BiAlTa2Se8 (P2)

This crystal was modelled from BiInTa2Se8 (P2; itself made from HfTeSe4 by substitution) by replacing In by Al.

Method
The geometry is from PBE+D3(BJ) (VASP, 450 eV cutoff) under symmetry constraints.

Computing times, on virtual CPUs of a shared server
Method | k-points | One run
PBE+D3(BJ) (VASP) | 4×3×4 | 3.1 min on 2 CPUs
One run is the wall time to compute the 12-atom cell from scratch, at fixed geometry with those k-points, plus any analysis of its bands, orbitals and charges, which differs between methods.

A machine-learned potential finds that this structure, once disturbed, distorts and gains at least 6 meV per atom.

Structure
Monoclinic, P2 (No. 3), with a = 5.876 Å, b = 7.627 Å, c = 6.382 Å, β = 90.8°
Se 2e (0.272, 0.979, 0.680), 2e (0.256, 0.751, 0.175), 2e (0.255, 0.526, 0.692), 2e (0.264, 0.240, 0.132)
Al 1a (0, 0.490, 0)
Ta 1a (0, 0.994, 0), 1b (0, 0.762, 1/2)
Bi 1b (0, 0.261, 1/2)

Ta has 6 Se at 2.56 to 2.63 Å; Al has 6 Se at 2.50 to 2.72 Å; Bi has 6 Se at 2.79 to 2.91 Å.

Properties
Property | PBE+D3(BJ)
Formation energy (eV/atom) | −0.582
Volume per atom (Å³) | 23.83

It has no band gap in PBE+D3(BJ).